Crystal record: Li4GeCO6 (C2)

Li4GeCO6 was built from Li4TiCO6 (C2; itself made from Li2CO3 by substitution) by replacing Ti by Ge.

How was it computed?
We optimised the atoms and lattice with plane-wave r2SCAN in our DFT code, keeping the symmetry. We then ran the hybrid PBE0 (our DFT code) on the result. For comparison we relaxed it with PBEsol (our DFT code).

Computing times, on virtual CPUs of a shared Intel Xeon (Granite Rapids) server
Method | k-points | One run
r2SCAN (our DFT code) | 6×6×6 | 2.5 min on 1 CPU
r2SCAN (VASP) | 6×6×6 | not given
PBEsol (our DFT code) | 6×6×6 | 71 s on 1 CPU
r2SCAN+rVV10 (our DFT code) | 6×6×6 | 75 s on 1 CPU
PBE0 (our DFT code) | 3×3×3 | 63 s on 1 CPU
One run is the wall time to compute the 12-atom cell from scratch, at fixed geometry with those k-points, plus any analysis of its bands, orbitals and charges, which differs between methods.

A machine-learned potential finds that this structure, once disturbed, distorts and gains at least 9 meV per atom. The formation energy's elemental references include diamond-cubic C.

What does the calculation predict?
Property | Method and value
Band gap (eV) | r2SCAN gives 5.03, PBE0 gives 7.07, PBEsol gives 4.21
Formation energy (eV/atom) | r2SCAN gives −1.994, PBEsol gives −1.907
Volume per atom (Å³) | r2SCAN gives 9.76, PBEsol gives 9.77
Harmonic-mean electron mass (m_e) | r2SCAN gives 1.301, PBEsol gives 1.276

In r2SCAN the gap is indirect; the valence edge is mainly O p. The machine-learned potential MACE-MPA-0 disagrees on the volume per atom, giving 10.54 Å³.

What is known of its stability?
At 0 K, the machine-learned potential MACE-MPA-0 finds it unstable, with imaginary vibration at the zone centre (down to 78i cm⁻¹).

Where are the atoms?
data_Li4GeCO6
_symmetry_space_group_name_H-M 'C2'
_symmetry_Int_Tables_number 5
_cell_length_a 9.374
_cell_length_b 5.314
_cell_length_c 5.656
_cell_angle_alpha 90
_cell_angle_beta 123.74
_cell_angle_gamma 90
loop_
_atom_site_label
_atom_site_fract_x
_atom_site_fract_y
_atom_site_fract_z
Li1 0.1664 0.422 0.5016
Li2 0.3417 0.0828 0.0323
C1 0 0.921 0.5
O1 0 0.3922 0
O2 0 0.6813 0.5
O3 0.1842 0.9175 0.0832
O4 0.1041 0.0463 0.4604
Ge1 0 0.0682 0